Relaxed structures: RuPt4

One point defect at a time was put into RuPt4: Pt vacancy; H interstitial. The perfect cell has 30 atoms. Its lattice was held, and the atoms relaxed.

RuPt4 (I4/m), relaxed in PBEsol:
{"group": "I4/m", "cell": {"a": 6.147, "c": 3.881}, "sites": [["Pt", "8h", 0.1022, 0.2972, 0.5], ["Ru", "2a", 0, 0, 0]]}

A neutral Pt vacancy in RuPt4 (I4/m), 30-atom cell, relaxed in r2SCAN:
29
Lattice="-3.0904 3.0904 -5.8524 3.0904 -3.0904 -5.8524 -6.1809 -6.1809 0" pbc="T T T"
Pt -5.482 -4.353 -9.816
Ru -3.086 -3.104 -9.755
Pt -0.619 -1.836 -9.745
Ru -6.159 -6.162 -7.808
Pt -3.731 -4.927 -7.809
Pt -7.428 -3.69 -7.753
Pt -1.27 -3.74 -7.797
Pt -4.997 -2.452 -7.772
Pt 1.271 -2.458 -7.802
Pt -2.478 -1.249 -7.796
Pt -4.308 -6.817 -5.852
Pt -1.769 -5.62 -5.852
Pt 0.637 -4.362 -5.852
Pt -5.552 -4.296 -5.852
Ru -9.261 -3.087 -5.852
Ru -3.134 -3.056 -5.852
Pt -0.627 -1.841 -5.852
Pt -4.453 -0.668 -5.852
Pt -1.834 0.635 -5.852
Pt -7.428 -3.69 -3.952
Ru -6.159 -6.162 -3.897
Pt -3.731 -4.927 -3.896
Pt -1.27 -3.74 -3.908
Pt -4.997 -2.452 -3.933
Pt 1.271 -2.458 -3.903
Pt -2.478 -1.249 -3.909
Pt -0.619 -1.836 -1.96
Pt -5.482 -4.353 -1.889
Ru -3.086 -3.104 -1.949

A neutral Pt vacancy in RuPt4 (I4/m), 30-atom cell, relaxed in PBEsol:
29
Lattice="-3.0735 3.0735 -5.822 3.0735 -3.0735 -5.822 -6.1471 -6.1471 0" pbc="T T T"
Pt -5.455 -4.327 -9.761
Ru -3.07 -3.086 -9.704
Pt -0.617 -1.827 -9.696
Ru -6.129 -6.13 -7.768
Pt -3.708 -4.901 -7.767
Pt -1.26 -3.718 -7.757
Pt 1.262 -2.444 -7.762
Pt -2.465 -1.244 -7.758
Pt -7.386 -3.672 -7.718
Pt -4.966 -2.44 -7.732
Pt -4.287 -6.778 -5.822
Pt -1.765 -5.584 -5.822
Pt -5.526 -4.275 -5.822
Pt 0.635 -4.333 -5.822
Ru -9.206 -3.069 -5.822
Ru -3.112 -3.047 -5.822
Pt -0.624 -1.829 -5.822
Pt -4.424 -0.664 -5.822
Pt -1.827 0.631 -5.822
Ru -6.129 -6.13 -3.877
Pt -3.708 -4.901 -3.877
Pt -7.386 -3.672 -3.926
Pt -1.26 -3.718 -3.887
Pt -4.966 -2.44 -3.912
Pt 1.262 -2.444 -3.882
Pt -2.465 -1.244 -3.886
Pt -5.455 -4.327 -1.883
Ru -3.07 -3.086 -1.94
Pt -0.617 -1.827 -1.948

A neutral H interstitial in RuPt4 (I4/m), 30-atom cell, relaxed in r2SCAN:
{"group": "C2/m", "cell": {"a": 8.741, "b": 11.705, "c": 8.741, "beta": 90.0}, "sites": [["H", "2d", 0, 0.5, 0.5], ["Pt", "4i", 0.0961, 0, 0.8005], ["Pt", "4i", 0.1002, 0.5, 0.2958], ["Pt", "4i", 0.1995, 0, 0.0965], ["Pt", "4i", 0.2042, 0.5, 0.5999], ["Pt", "8j", 0.0974, 0.3331, 0.8013], ["Pt", "8j", 0.0975, 0.167, 0.2998], ["Pt", "8j", 0.199, 0.1671, 0.598], ["Pt", "8j", 0.2, 0.3331, 0.0971], ["Ru", "2b", 0, 0.5, 0], ["Ru", "2c", 0, 0, 0.5], ["Ru", "4g", 0, 0.1667, 0], ["Ru", "4h", 0, 0.3308, 0.5]]}

A neutral H interstitial in RuPt4 (I4/m), 30-atom cell, relaxed in PBEsol:
{"group": "C2/m", "cell": {"a": 8.693, "b": 11.644, "c": 8.693, "beta": 90.0}, "sites": [["H", "2d", 0, 0.5, 0.5], ["Pt", "4i", 0.0962, 0, 0.8005], ["Pt", "4i", 0.1002, 0.5, 0.2958], ["Pt", "4i", 0.1995, 0, 0.0965], ["Pt", "4i", 0.2042, 0.5, 0.6], ["Pt", "8j", 0.0975, 0.3331, 0.8013], ["Pt", "8j", 0.0976, 0.167, 0.2998], ["Pt", "8j", 0.1991, 0.1671, 0.5981], ["Pt", "8j", 0.2, 0.3331, 0.0972], ["Ru", "2b", 0, 0.5, 0], ["Ru", "2c", 0, 0, 0.5], ["Ru", "4g", 0, 0.1667, 0], ["Ru", "4h", 0, 0.3306, 0.5]]}
